Computed properties of Mo2Fe2NiSi4 (P3m1)

Mo2Fe2NiSi4 was modelled from Mo2Co2NiSi4 (P3m1; itself made from CoSi2 by substitution) by replacing Co by Fe.

How was it computed?
VASP relaxed the cell in PBEsol, with PBE PAW potentials (Si, Fe, Ni, Mo_sv), a 450 eV cutoff, Gaussian smearing of 0.1 eV. A copy was also relaxed with the machine-learned potential MACE-MPA-0.

Computing times, on virtual CPUs of a shared server
Method | k-points | One run
PBEsol (VASP) | 9×9×3 | 3 min on 1 CPU
MS2 (VASP) | 9×9×3 | 12 min on 1 CPU
MACE-MPA-0 | n/a | under 1 s on 1 CPU
One run is the wall time to compute the 9-atom cell from scratch, at fixed geometry with those k-points, plus any analysis of its bands, orbitals and charges, which differs between methods.

The density of states is a broadened average over interpolated bands, and can be 20% or more from the value at the Fermi level itself. The properties listed below are for a state with no moment on Fe or Ni.

Where are the atoms?
The crystal is trigonal (P3m1). Its primitive cell in POSCAR format:
Mo2Fe2NiSi4
1.0
-3.7771 0 0
1.8886 -3.2711 0
0 0 9.8989
Si Fe Ni Mo
4 2 1 2
Direct
0 0 0.766
0.6667 0.3333 0.9154
0.3333 0.6667 0.0767
0 0 0.2365
0 0 0.0016
0.6667 0.3333 0.6806
0.3333 0.6667 0.3124
0.6667 0.3333 0.4159
0.3333 0.6667 0.5949

What does the calculation predict?
Property | PBEsol | MACE-MPA-0
Formation energy (eV/atom) | −0.157 | −0.125
Volume per atom (Å³) | 13.59 | 13.92
Bulk modulus (GPa) | n/a | 164
Density of states at E_F (states/eV per atom) | 0.82 | n/a

It has no band gap in PBEsol, and the states at the Fermi level are mainly Mo d and Fe d.

What is known of its stability?
At 0 K, MACE-MPA-0 finds no imaginary vibration in a supercell of 36 atoms.